Relaxed structures: Cd2HgSe2Te

In Cd2HgSe2Te, one Te atom in 5 was replaced by S, As or Bi. All runs used one cell of 30 atoms, in which the atoms and the lattice relaxed.

Cd2HgSe2Te (Imm2), relaxed in r2SCAN:
{"group": "Imm2", "cell": {"a": 4.455, "b": 4.46, "c": 18.748}, "sites": [["Cd", "2a", 0, 0, 0.0087], ["Cd", "2a", 0, 0, 0.6665], ["Hg", "2a", 0, 0, 0.3259], ["Se", "2b", 0, 0.5, 0.0875], ["Se", "2b", 0, 0.5, 0.7443], ["Te", "2b", 0, 0.5, 0.4171]]}

Cd2HgSe2Te (Imm2), relaxed in r2SCAN+D4:
{"group": "Imm2", "cell": {"a": 4.438, "b": 4.444, "c": 18.662}, "sites": [["Cd", "2a", 0, 0, 0.0088], ["Cd", "2a", 0, 0, 0.6665], ["Hg", "2a", 0, 0, 0.3258], ["Se", "2b", 0, 0.5, 0.0875], ["Se", "2b", 0, 0.5, 0.7443], ["Te", "2b", 0, 0.5, 0.4171]]}

S substituting for Te in Cd2HgSe2Te (Imm2), 1 in 5, relaxed in r2SCAN:
30
Lattice="-8.8371 4.4198 0 -4.4187 -8.8399 0 6.6279 2.21 9.3311" pbc="T T T"
Cd -4.226 -4.428 0.028
Cd -9.03 0.008 0.028
Cd -8.776 -4.408 0.167
Cd -4.48 -0.012 0.167
Cd 0 0 0.167
Se -4.369 -6.601 1.602
Se -4.415 -2.257 1.599
Se -8.841 -2.163 1.599
Se -8.887 2.181 1.602
Se -4.419 2.21 1.63
Cd -2.181 -6.674 3.131
Cd -6.628 -2.21 3.104
Cd -2.238 -2.165 3.131
Cd -6.664 2.181 3.078
Cd -2.174 2.239 3.078
Se -6.67 -4.423 4.595
Se -2.209 -4.42 4.554
Se 2.236 -0.053 4.595
Se -6.586 0.003 4.595
Se -2.236 0.053 4.595
Hg 0 -4.47 6.073
Hg -4.419 -4.37 6.073
Hg 0 0 6.09
Hg -4.415 0.149 6.206
Hg -4.423 4.271 6.206
Te 0.078 -2.239 7.78
Te -4.39 -2.149 7.799
Te 4.39 2.149 7.799
S -4.419 2.21 7.788
Te -0.078 2.239 7.78

S substituting for Te in Cd2HgSe2Te (Imm2), 1 in 5, relaxed in PBEsol:
30
Lattice="-8.7585 4.3765 0 -4.3789 -8.7523 0 6.5687 2.1879 9.2646" pbc="T T T"
Cd -4.186 -4.384 0.024
Cd -8.951 0.008 0.024
Cd -8.701 -4.365 0.165
Cd -4.437 -0.011 0.165
Cd 0 0 0.163
Se -4.329 -6.534 1.589
Se -4.376 -2.236 1.586
Se -8.762 -2.14 1.586
Se -8.808 2.158 1.589
Se -4.379 2.188 1.62
Cd -2.161 -6.609 3.106
Cd -6.569 -2.188 3.08
Cd -2.217 -2.144 3.106
Cd -6.606 2.159 3.054
Cd -2.153 2.217 3.054
Se -2.189 -4.376 4.526
Se -6.611 -4.379 4.568
Se 2.216 -0.053 4.568
Se -6.527 0.003 4.568
Se -2.216 0.053 4.568
Hg 0.001 -4.421 6.028
Hg -4.38 -4.331 6.028
Hg 0 0 6.043
Hg -4.375 0.149 6.161
Hg -4.384 4.228 6.161
Te 0.075 -2.215 7.729
Te -4.351 -2.132 7.745
Te 4.351 2.132 7.745
S -4.379 2.188 7.729
Te -0.075 2.215 7.729

S substituting for Te in Cd2HgSe2Te (Imm2), 1 in 5, relaxed in r2SCAN+D4:
30
Lattice="-8.8012 4.4031 0 -4.4007 -8.8064 0 6.601 2.2017 9.2902" pbc="T T T"
Cd -4.207 -4.411 0.029
Cd -8.995 0.008 0.029
Cd -8.737 -4.391 0.167
Cd -4.465 -0.012 0.167
Cd 0 0 0.166
Se -4.349 -6.576 1.595
Se -4.398 -2.25 1.592
Se -8.804 -2.153 1.592
Se -8.853 2.172 1.595
Se -4.401 2.202 1.624
Cd -2.171 -6.652 3.119
Cd -6.601 -2.202 3.091
Cd -2.23 -2.155 3.119
Cd -6.638 2.172 3.063
Cd -2.163 2.231 3.063
Se -2.2 -4.403 4.532
Se -6.644 -4.406 4.574
Se 2.227 -0.055 4.575
Se -6.558 0.003 4.574
Se -2.227 0.055 4.575
Hg -0.001 -4.457 6.045
Hg -4.4 -4.349 6.045
Hg 0 0 6.065
Hg -4.397 0.151 6.177
Hg -4.405 4.252 6.177
Te 0.08 -2.233 7.746
Te -0.08 2.233 7.746
Te -4.37 -2.139 7.766
Te 4.37 2.139 7.766
S -4.401 2.202 7.753

As substituting for Te in Cd2HgSe2Te (Imm2), 1 in 5, relaxed in r2SCAN:
30
Lattice="-8.8748 4.3628 0 -4.4346 -8.7201 0 6.6547 2.1786 9.4735" pbc="T T T"
Cd -4.349 -4.364 0.056
Cd -8.96 0.007 0.056
Cd -8.886 -4.358 0.155
Cd -4.424 0.001 0.155
Cd 0 0 0.153
Se -8.859 -2.156 1.645
Se -4.45 -2.201 1.645
Se -4.431 -6.526 1.65
Se -8.878 2.168 1.65
Se -4.437 2.181 1.67
Cd -2.203 -6.553 3.124
Cd -6.655 -2.179 3.15
Cd -2.232 -2.168 3.124
Cd -6.676 2.169 3.147
Cd -2.199 2.194 3.147
Se -2.217 -4.36 4.637
Se -6.712 -4.357 4.674
Se -6.598 0 4.674
Se -2.256 0.007 4.658
Se 2.256 -0.007 4.658
Hg 0.03 -4.383 6.121
Hg -4.465 -4.337 6.121
Hg 0 0 6.104
Hg -4.408 0.292 6.319
Hg -4.467 4.07 6.319
Te -0.002 -2.193 7.897
Te -4.438 -2.125 7.884
Te 4.438 2.125 7.884
Te 0.002 2.193 7.897
As -4.437 2.181 8.044

As substituting for Te in Cd2HgSe2Te (Imm2), 1 in 5, relaxed in PBEsol:
30
Lattice="-8.7991 4.3197 0 -4.3975 -8.6351 0 6.5983 2.1577 9.3949" pbc="T T T"
Cd -4.309 -4.319 0.05
Cd -8.888 0.004 0.05
Cd 0 0 0.149
Cd -8.813 -4.315 0.152
Cd -4.384 0 0.152
Se -4.395 -6.459 1.633
Se -4.411 -2.182 1.632
Se -8.786 -2.133 1.632
Se -8.802 2.144 1.633
Se -4.4 2.16 1.659
Cd -2.188 -6.492 3.096
Cd -6.598 -2.158 3.121
Cd -2.209 -2.143 3.096
Cd -6.62 2.149 3.119
Cd -2.179 2.171 3.119
Se -6.647 -4.315 4.641
Se -2.199 -4.318 4.601
Se -6.549 -0.001 4.641
Se -2.234 0.008 4.626
Se 2.234 -0.008 4.626
Hg -4.417 -4.294 6.079
Hg 0.02 -4.341 6.079
Hg 0 0 6.066
Hg -4.38 0.271 6.248
Hg -4.419 4.049 6.248
Te -0.003 -2.171 7.84
Te -4.401 -2.101 7.821
Te 4.401 2.101 7.821
Te 0.003 2.171 7.84
As -4.4 2.16 7.964

As substituting for Te in Cd2HgSe2Te (Imm2), 1 in 5, relaxed in r2SCAN+D4:
30
Lattice="-8.8378 4.344 0 -4.4169 -8.684 0 6.6274 2.17 9.4364" pbc="T T T"
Cd -4.336 -4.348 0.056
Cd -8.918 0.008 0.056
Cd -8.851 -4.34 0.154
Cd -4.404 0 0.154
Cd 0 0 0.152
Se -4.415 -6.499 1.645
Se -4.434 -2.194 1.639
Se -8.821 -2.146 1.639
Se -8.84 2.159 1.645
Se -4.419 2.172 1.665
Cd -2.194 -6.524 3.109
Cd -6.627 -2.17 3.139
Cd -2.223 -2.16 3.109
Cd -6.647 2.158 3.136
Cd -2.19 2.186 3.136
Se -2.208 -4.342 4.619
Se -2.247 0.005 4.638
Se 2.247 -0.005 4.638
Se -6.689 -4.339 4.658
Se -6.565 -0.001 4.658
Hg 0.031 -4.368 6.095
Hg -4.448 -4.316 6.095
Hg 0 0 6.081
Hg -4.384 0.295 6.294
Hg -4.454 4.049 6.294
Te -0.004 -2.185 7.865
Te -4.42 -2.113 7.852
Te 4.42 2.113 7.852
Te 0.004 2.185 7.865
As -4.419 2.172 8.018

Bi substituting for Te in Cd2HgSe2Te (Imm2), 1 in 5, relaxed in r2SCAN:
30
Lattice="-8.9632 4.3724 0 -4.4777 -8.7369 0 6.7204 2.1823 9.5478" pbc="T T T"
Cd 0 0 0.143
Cd -9.026 -4.369 0.169
Cd -4.607 -4.343 0.159
Cd -8.834 -0.021 0.159
Cd -4.415 0.005 0.169
Se -4.5 -6.553 1.67
Se -8.945 -2.196 1.713
Se -4.496 -2.169 1.713
Se -8.941 2.188 1.67
Se -4.482 2.186 1.701
Cd -2.257 -6.518 3.137
Cd -2.22 -2.219 3.137
Cd -6.72 -2.182 3.192
Cd -6.74 2.185 3.166
Cd -2.224 2.187 3.166
Se -2.208 -0.019 4.645
Se 2.208 0.019 4.645
Se -6.684 -4.371 4.689
Se -2.239 -4.368 4.702
Se -6.757 0.006 4.689
Hg -4.454 0.245 6.109
Hg -4.509 4.128 6.109
Hg -0.005 -4.46 6.247
Hg -4.473 -4.277 6.247
Hg 0 0 6.213
Te -0.091 -2.215 7.962
Te -4.502 -2.033 7.955
Te 4.502 2.033 7.955
Te 0.091 2.215 7.962
Bi -4.482 2.186 8.152

Bi substituting for Te in Cd2HgSe2Te (Imm2), 1 in 5, relaxed in PBEsol:
30
Lattice="-8.8694 4.3252 0 -4.4348 -8.6507 0 6.6521 2.1627 9.4887" pbc="T T T"
Cd 0 0 0.139
Cd -8.929 -4.328 0.163
Cd -4.549 -4.303 0.165
Cd -8.755 -0.023 0.165
Cd -4.375 0.002 0.163
Se -4.459 -6.491 1.66
Se -8.856 -2.178 1.702
Se -4.448 -2.147 1.702
Se -8.845 2.166 1.66
Se -4.435 2.163 1.685
Cd -2.239 -6.458 3.116
Cd -2.196 -2.193 3.116
Cd -6.664 2.163 3.147
Cd -2.206 2.162 3.147
Cd -6.652 -2.163 3.167
Se -2.187 -0.02 4.626
Se 2.187 0.02 4.626
Se -6.613 -4.328 4.664
Se -2.217 -4.325 4.675
Se -6.691 0.003 4.664
Hg -4.419 0.207 6.067
Hg -4.45 4.118 6.067
Hg -0.013 -4.407 6.207
Hg -4.422 -4.244 6.207
Hg 0 0 6.174
Te -0.08 -2.191 7.919
Te -4.454 -2.016 7.906
Te 4.454 2.016 7.906
Te 0.08 2.191 7.919
Bi -4.435 2.163 8.086

Bi substituting for Te in Cd2HgSe2Te (Imm2), 1 in 5, relaxed in r2SCAN+D4:
30
Lattice="-8.9267 4.3507 0 -4.4597 -8.6939 0 6.6932 2.1716 9.5131" pbc="T T T"
Cd 0 0 0.14
Cd -8.996 -4.348 0.17
Cd -4.599 -4.319 0.156
Cd -8.787 -0.024 0.156
Cd -4.391 0.004 0.17
Se -4.483 -6.52 1.663
Se -8.907 -2.185 1.711
Se -4.479 -2.159 1.711
Se -8.903 2.176 1.663
Se -4.463 2.175 1.697
Cd -2.25 -6.481 3.122
Cd -2.21 -2.213 3.122
Cd -6.693 -2.172 3.184
Cd -6.713 2.172 3.154
Cd -2.213 2.178 3.154
Se -2.196 -0.021 4.625
Se 2.196 0.021 4.625
Se -6.658 -4.35 4.677
Se -2.23 -4.347 4.69
Se -6.729 0.007 4.677
Hg -4.43 0.26 6.079
Hg -4.496 4.09 6.079
Hg -0.005 -4.449 6.227
Hg -4.455 -4.245 6.227
Hg 0 0 6.191
Te -0.098 -2.207 7.932
Te -4.485 -2.008 7.924
Te 4.485 2.008 7.924
Te 0.098 2.207 7.932
Bi -4.463 2.175 8.135
